Relaxed structures: SnMgSTe

One point defect at a time was put into SnMgSTe: Te vacancy; S-on-Te antisite. The perfect cell has 28 atoms. Its lattice was held, and the atoms relaxed.

SnMgSTe (R3m), relaxed in r2SCAN+rVV10 (VASP):
{"group": "R3m", "cell": {"a": 4.099, "c": 21.002}, "sites": [["Mg", "3a", 0, 0, 0.4822], ["S", "3a", 0, 0, 0.7672], ["Sn", "3a", 0, 0, 0.0033], ["Te", "3a", 0, 0, 0.2472]]}

SnMgSTe (R3m), relaxed in rev-vdW-DF2 (VASP):
{"group": "R3m", "cell": {"a": 4.114, "c": 20.885}, "sites": [["Mg", "3a", 0, 0, 0.5162], ["S", "3a", 0, 0, 0.2341], ["Sn", "3a", 0, 0, 0.9956], ["Te", "3a", 0, 0, 0.7541]]}

SnMgSTe (R3m), relaxed in LDA (CP2K):
{"group": "R3m", "cell": {"a": 4.094, "c": 20.246}, "sites": [["Mg", "3a", 0, 0, 0.4847], ["S", "3a", 0, 0, 0.7624], ["Sn", "3a", 0, 0, 0.0059], ["Te", "3a", 0, 0, 0.247]]}

A neutral Te vacancy in SnMgSTe (R3m), 28-atom cell, relaxed in r2SCAN+rVV10 (VASP):
{"group": "R3", "cell": {"a": 10.844, "c": 21.002}, "sites": [["Mg", "3a", 0, 0, 0.4914], ["Mg", "9b", 0.0491, 0.2492, 0.1445], ["Mg", "9b", 0.141, 0.7084, 0.4823], ["S", "3a", 0, 0, 0.7641], ["S", "9b", 0.0561, 0.2328, 0.4332], ["S", "9b", 0.1505, 0.7122, 0.7724], ["Sn", "3a", 0, 0, 0.0034], ["Sn", "9b", 0.0596, 0.2432, 0.6677], ["Sn", "9b", 0.1757, 0.7086, 0.0038], ["Te", "9b", 0.0508, 0.2432, 0.9117], ["Te", "9b", 0.1451, 0.7266, 0.2495]]}

A neutral Te vacancy in SnMgSTe (R3m), 28-atom cell, relaxed in rev-vdW-DF2 (VASP):
{"group": "R3", "cell": {"a": 10.884, "c": 20.885}, "sites": [["Mg", "3a", 0, 0, 0.5096], ["Mg", "9b", 0.0436, 0.8072, 0.1826], ["Mg", "9b", 0.1346, 0.4178, 0.5209], ["S", "3a", 0, 0, 0.2354], ["S", "9b", 0.0472, 0.8177, 0.8957], ["S", "9b", 0.1536, 0.4319, 0.2348], ["Sn", "3a", 0, 0, 0.995], ["Sn", "9b", 0.0428, 0.8421, 0.6645], ["Sn", "9b", 0.1491, 0.4245, 0.9964], ["Te", "9b", 0.0581, 0.811, 0.4186], ["Te", "9b", 0.1405, 0.4234, 0.7551]]}

A neutral S-on-Te antisite in SnMgSTe (R3m), 28-atom cell, relaxed in r2SCAN+rVV10 (VASP):
{"group": "R3", "cell": {"a": 10.844, "c": 21.002}, "sites": [["Mg", "3a", 0, 0, 0.481], ["Mg", "9b", 0.0467, 0.2423, 0.1501], ["Mg", "9b", 0.1405, 0.7113, 0.4807], ["S", "3a", 0, 0, 0.263], ["S", "3a", 0, 0, 0.7646], ["S", "9b", 0.0512, 0.2399, 0.4322], ["S", "9b", 0.1495, 0.7116, 0.7711], ["Sn", "3a", 0, 0, 0.0087], ["Sn", "9b", 0.0507, 0.2406, 0.6693], ["Sn", "9b", 0.1538, 0.7134, 0.9987], ["Te", "9b", 0.0482, 0.2382, 0.9121], ["Te", "9b", 0.1469, 0.7203, 0.2467]]}

A neutral S-on-Te antisite in SnMgSTe (R3m), 28-atom cell, relaxed in rev-vdW-DF2 (VASP):
{"group": "R3", "cell": {"a": 10.884, "c": 20.885}, "sites": [["Mg", "3a", 0, 0, 0.5185], ["Mg", "9b", 0.0472, 0.8072, 0.184], ["Mg", "9b", 0.1428, 0.4305, 0.5139], ["S", "3a", 0, 0, 0.2351], ["S", "3a", 0, 0, 0.7448], ["S", "9b", 0.0448, 0.8134, 0.898], ["S", "9b", 0.1412, 0.4262, 0.2349], ["Sn", "3a", 0, 0, 0.9918], ["Sn", "9b", 0.0455, 0.8209, 0.6685], ["Sn", "9b", 0.1429, 0.4263, 0.9946], ["Te", "9b", 0.052, 0.8134, 0.421], ["Te", "9b", 0.1433, 0.4286, 0.755]]}
